Relaxed structures: IrCo6Ni5

In IrCo6Ni5, one Co atom in 18 (next to 4 Co, 2 Ir and 6 Ni) was replaced by Cu, Ru or Pd. All runs used one cell of 36 atoms, in which the atoms and the lattice relaxed.

Cu substituting for Co (next to 4 Co, 2 Ir and 6 Ni) in IrCo6Ni5 (Cmmm), 1 in 18, spin-polarized, relaxed in r2SCAN:
{"group": "Cmm2", "cell": {"a": 10.375, "b": 10.677, "c": 7.194}, "sites": [["Co", "2a", 0, 0, 0.2431], ["Co", "4d", 0.1698, 0.5, 0.2468], ["Co", "4d", 0.171, 0.5, 0.7534], ["Co", "4e", 0, 0.3331, 0.2455], ["Co", "4e", 0, 0.3334, 0.7557], ["Co", "8f", 0.168, 0.1665, 0.2456], ["Co", "8f", 0.1713, 0.1696, 0.7534], ["Cu", "2a", 0, 0, 0.7569], ["Ir", "2b", 0, 0.5, 0.5005], ["Ir", "4e", 0, 0.1692, 0.4986], ["Ni", "2b", 0, 0.5, 0.9997], ["Ni", "4d", 0.1676, 0, 0.0006], ["Ni", "4d", 0.1698, 0, 0.5004], ["Ni", "4e", 0, 0.1685, 0.0009], ["Ni", "8f", 0.1672, 0.3338, 0.0013], ["Ni", "8f", 0.173, 0.3343, 0.4987]]}

Cu substituting for Co (next to 4 Co, 2 Ir and 6 Ni) in IrCo6Ni5 (Cmmm), 1 in 18, spin-polarized, relaxed in PBEsol:
{"group": "Cmm2", "cell": {"a": 10.441, "b": 10.493, "c": 7.094}, "sites": [["Co", "2a", 0, 0, 0.2432], ["Co", "4d", 0.1691, 0.5, 0.2463], ["Co", "4d", 0.1702, 0.5, 0.7536], ["Co", "4e", 0, 0.3327, 0.2451], ["Co", "4e", 0, 0.3327, 0.7558], ["Co", "8f", 0.1689, 0.1665, 0.2456], ["Co", "8f", 0.1711, 0.1693, 0.7534], ["Cu", "2a", 0, 0, 0.7583], ["Ir", "2b", 0, 0.5, 0.501], ["Ir", "4e", 0, 0.1681, 0.4983], ["Ni", "2b", 0, 0.5, 0.9994], ["Ni", "4d", 0.1682, 0, 0.0022], ["Ni", "4d", 0.1698, 0, 0.4987], ["Ni", "4e", 0, 0.1677, 0.0014], ["Ni", "8f", 0.1657, 0.3334, 0.0006], ["Ni", "8f", 0.1701, 0.3338, 0.4992]]}

Ru substituting for Co (next to 4 Co, 2 Ir and 6 Ni) in IrCo6Ni5 (Cmmm), 1 in 18, spin-polarized, relaxed in r2SCAN:
{"group": "Cmm2", "cell": {"a": 10.238, "b": 10.806, "c": 7.268}, "sites": [["Co", "2a", 0, 0, 0.2442], ["Co", "4d", 0.1669, 0.5, 0.2462], ["Co", "4d", 0.17, 0.5, 0.754], ["Co", "4e", 0, 0.3336, 0.7552], ["Co", "4e", 0, 0.3348, 0.2445], ["Co", "8f", 0.1693, 0.1668, 0.246], ["Co", "8f", 0.1695, 0.1688, 0.7536], ["Ir", "2b", 0, 0.5, 0.5018], ["Ir", "4e", 0, 0.1689, 0.4963], ["Ni", "2b", 0, 0.5, 0.9983], ["Ni", "4d", 0.1685, 0, 0.0043], ["Ni", "4d", 0.1718, 0, 0.4957], ["Ni", "4e", 0, 0.1688, 0.0039], ["Ni", "8f", 0.1663, 0.3335, 0.0004], ["Ni", "8f", 0.1715, 0.3337, 0.4996], ["Ru", "2a", 0, 0, 0.7569]]}

Ru substituting for Co (next to 4 Co, 2 Ir and 6 Ni) in IrCo6Ni5 (Cmmm), 1 in 18, spin-polarized, relaxed in PBEsol:
{"group": "Cmm2", "cell": {"a": 10.445, "b": 10.514, "c": 7.121}, "sites": [["Co", "2a", 0, 0, 0.2444], ["Co", "4d", 0.1678, 0.5, 0.2463], ["Co", "4d", 0.1697, 0.5, 0.7539], ["Co", "4e", 0, 0.3335, 0.7557], ["Co", "4e", 0, 0.3356, 0.2439], ["Co", "8f", 0.1692, 0.167, 0.2462], ["Co", "8f", 0.1701, 0.1684, 0.7535], ["Ir", "2b", 0, 0.5, 0.5022], ["Ir", "4e", 0, 0.1687, 0.4972], ["Ni", "2b", 0, 0.5, 0.9985], ["Ni", "4d", 0.1677, 0, 0.0032], ["Ni", "4d", 0.1709, 0, 0.497], ["Ni", "4e", 0, 0.1691, 0.0041], ["Ni", "8f", 0.1661, 0.3336, 0.0002], ["Ni", "8f", 0.1697, 0.3336, 0.4994], ["Ru", "2a", 0, 0, 0.7548]]}

Pd substituting for Co (next to 4 Co, 2 Ir and 6 Ni) in IrCo6Ni5 (Cmmm), 1 in 18, spin-polarized, relaxed in r2SCAN:
{"group": "Cmm2", "cell": {"a": 10.331, "b": 10.766, "c": 7.238}, "sites": [["Co", "2a", 0, 0, 0.2436], ["Co", "4d", 0.1683, 0.5, 0.2472], ["Co", "4d", 0.1715, 0.5, 0.7531], ["Co", "4e", 0, 0.3337, 0.7552], ["Co", "4e", 0, 0.3351, 0.2445], ["Co", "8f", 0.1686, 0.1672, 0.2457], ["Co", "8f", 0.172, 0.1709, 0.7531], ["Ir", "2b", 0, 0.5, 0.5025], ["Ir", "4e", 0, 0.1714, 0.494], ["Ni", "2b", 0, 0.5, 0.9975], ["Ni", "4d", 0.1696, 0, 0.0061], ["Ni", "4d", 0.17, 0, 0.496], ["Ni", "4e", 0, 0.1709, 0.0056], ["Ni", "8f", 0.167, 0.3341, 0.0007], ["Ni", "8f", 0.1728, 0.3347, 0.499], ["Pd", "2a", 0, 0, 0.759]]}

Pd substituting for Co (next to 4 Co, 2 Ir and 6 Ni) in IrCo6Ni5 (Cmmm), 1 in 18, spin-polarized, relaxed in PBEsol:
{"group": "Cmm2", "cell": {"a": 10.458, "b": 10.539, "c": 7.121}, "sites": [["Co", "2a", 0, 0, 0.2434], ["Co", "4d", 0.1682, 0.5, 0.247], ["Co", "4d", 0.171, 0.5, 0.7532], ["Co", "4e", 0, 0.3324, 0.7552], ["Co", "4e", 0, 0.3356, 0.2446], ["Co", "8f", 0.1693, 0.1671, 0.2456], ["Co", "8f", 0.1719, 0.1712, 0.7531], ["Ir", "2b", 0, 0.5, 0.5033], ["Ir", "4e", 0, 0.1708, 0.4932], ["Ni", "2b", 0, 0.5, 0.9969], ["Ni", "4d", 0.1696, 0, 0.4956], ["Ni", "4d", 0.17, 0, 0.0062], ["Ni", "4e", 0, 0.1708, 0.0067], ["Ni", "8f", 0.1658, 0.3339, 0.0004], ["Ni", "8f", 0.1704, 0.3344, 0.4992], ["Pd", "2a", 0, 0, 0.7595]]}
